Relaxed structures: ZrTi3Si4

In ZrTi3Si4, every Ti atom was replaced by V, Co, Hf or Ta. Each began in the structure of ZrTi3Si4, and the atoms and the lattice relaxed within its symmetry.

ZrHf3Si4 (Pmm2), unstable to distortion according to a learned potential, relaxed in PBE (VASP):
{"group": "Pmm2", "cell": {"a": 3.902, "b": 7.551, "c": 4.856}, "sites": [["Hf", "1a", 0, 0, 0.0169], ["Hf", "1b", 0, 0.5, 0.0866], ["Hf", "1d", 0.5, 0.5, 0.5858], ["Si", "2g", 0, 0.2518, 0.5577], ["Si", "2h", 0.5, 0.2504, 0.0432], ["Zr", "1c", 0.5, 0, 0.5149]]}

ZrCo3Si4 (Pmm2), held on the lattice of ZrTi3Si4, spin-polarized, relaxed in PBE (VASP):
{"group": "Pmm2", "cell": {"a": 3.681, "b": 7.494, "c": 4.579}, "sites": [["Co", "1a", 0, 0, 0.8287], ["Co", "1b", 0, 0.5, 0.1911], ["Co", "1d", 0.5, 0.5, 0.7164], ["Si", "2g", 0, 0.3056, 0.6152], ["Si", "2h", 0.5, 0.2528, 0.0033], ["Zr", "1c", 0.5, 0, 0.4328]]}
